Crystal record: Ba2Pt2Zn (Immm)

This crystal was built from Ba2Rh2Zn (Immm) by replacing Rh by Pt.

How was it computed?
The geometry is from r2SCAN (our DFT code, 500 eV cutoff) under symmetry constraints. Values from PBEsol (our DFT code) follow a separate relaxation.

Computing times, on virtual CPUs of a shared AMD EPYC server
Method | k-points | One run
r2SCAN (our DFT code) | 10×10×10 | 2.6 min on 1 CPU
PBEsol (our DFT code) | 10×10×10 | 93 s on 1 CPU
r2SCAN+D3(BJ)-ATM (our DFT code) | 10×10×10 | 94 s on 1 CPU
TM (VASP) | 10×10×10 | not given
HSE06 (our DFT code) | 8×8×8 | 1.8 min on 8 CPUs
HSE03 (our DFT code) | 8×8×8 | 84 s on 8 CPUs
One run is the wall time to compute the 5-atom cell from scratch, at fixed geometry with those k-points, plus any analysis of its bands, orbitals and charges, which differs between methods.

The plasma energy is the unscreened one, from the bands' slopes on the Fermi surface, which was sampled on a fine grid of its own, and not on the k-mesh. It is not the plasmon's energy, which is shifted by transitions between bands. Among metals that have been measured, Drude fits to optical data mostly come within 10% of such values for simple and noble metals. They are up to about 40% lower for transition metals and their compounds, and lower still for strongly correlated ones. The mean over directions is a root mean square. Spin-orbit coupling can matter with Pt: in tests on metals with 5d elements, it lowered the plasma energy by 5% typically and 17% at most. The resistivity is only the part that phonons cause in a perfect, ordered crystal, by the Boltzmann equation with harmonic phonons and no thermal expansion. In tests, half of 74 compounds measured 1.1 to 2 times r2SCAN's value, or 1.2 to 2.1 times PBEsol's, in part from their defects. A quarter measured more, carbides often several times as much, and a few about a third less than was computed. Spin-orbit coupling is left out, and can matter with Pt: in tests with Ta, W, Re, Ir and Pt, leaving it out put the resistivity 4 to 36% low. The mean over directions is the inverse of the mean conductivity, and is near a polycrystal's value.

Where are the atoms?
The crystal is orthorhombic, Immm (No. 71), with a = 4.519 Å, b = 5.870 Å, c = 9.813 Å. Its sites are Zn 2b (1/2, 0, 0); Pt 4g (0, 0.236, 0); Ba 4i (0, 0, 0.312).

What does the calculation predict?
Property | r2SCAN | PBEsol
Formation energy (eV/atom) | −0.738 | −0.642
Volume per atom (Å³) | 26.03 | 24.81
Resistivity from phonons at 300 K (mean over directions), in μΩ cm | 43.2 | 34.0
Drude plasma energy (mean over directions), in eV | 4.15 | 4.08

It has no band gap in r2SCAN. It has none in HSE06 or HSE03 either.

What is known of its stability?
At 0 K, r2SCAN finds no imaginary vibration in a supercell of 320 atoms.